Hf5C4O (Immm)

Hf5C4O was derived from Hf5C4N (Immm) by replacing N by O.

Method
The geometry is from r2SCAN (our DFT code, 500 eV cutoff) under symmetry constraints. Values from PBEsol (our DFT code) and the machine-learned potential MACE-MPA-0 follow a separate relaxation.

Computing times, on virtual CPUs of a shared AMD EPYC server
Method | k-points | One run
r2SCAN (our DFT code) | 10×10×10 | 3 min on 1 CPU
PBEsol (our DFT code) | 10×10×10 | 2.1 min on 1 CPU
r2SCAN+D3(BJ)-ATM (our DFT code) | 10×10×10 | 1.8 min on 1 CPU
HSE06 (our DFT code) | 10×10×10 | 77 s on 16 CPUs
HISS (our DFT code) | 10×10×10 | 67 s on 16 CPUs
MACE-MPA-0 | n/a | under 1 s on 1 CPU
One run is the wall time to compute the 10-atom cell from scratch, at fixed geometry with those k-points, plus any analysis of its bands, orbitals and charges, which differs between methods.

The formation energy's elemental references include diamond-cubic C. The density of states is a broadened average over interpolated bands, and can be 20% or more from the value at the Fermi level itself.

Structure
The crystal is orthorhombic (Immm). Its primitive cell in JSON:
{"lattice_angstrom": [[-3.2789, 0.0, 0.0], [0.0, 4.5959, 0.0], [1.6395, -2.2979, -8.2176]], "species": ["C", "C", "C", "C", "O", "Hf", "Hf", "Hf", "Hf", "Hf"], "fractional": [[0.4029, 0.9029, 0.8059], [0.5971, 0.0971, 0.1941], [0.1978, 0.6978, 0.3955], [0.8022, 0.3022, 0.6045], [0.0, 0.5, 0.0], [0.0, 0.0, 0.0], [0.8, 0.8, 0.5999], [0.2, 0.2, 0.4001], [0.608, 0.608, 0.216], [0.392, 0.392, 0.784]]}

Properties
Property | Method and value
Formation energy (eV/atom) | r2SCAN gives −1.506, PBEsol gives −1.379, MACE-MPA-0 gives −1.396
Volume per atom (Å³) | r2SCAN gives 12.38, PBEsol gives 12.14, MACE-MPA-0 gives 12.40
Bulk modulus (GPa) | r2SCAN gives 239, PBEsol gives 242, MACE-MPA-0 gives 260
Density of states at E_F (states/eV per atom) | r2SCAN gives 0.17, PBEsol gives 0.18

It has no band gap in r2SCAN, and the states at the Fermi level are mainly Hf d. It has none in HSE06 or HISS either. GAM in the program VASP disagrees on the formation energy, giving −0.716 eV/atom.

Stability
At 0 K, PBEsol finds no imaginary vibration at the zone centre.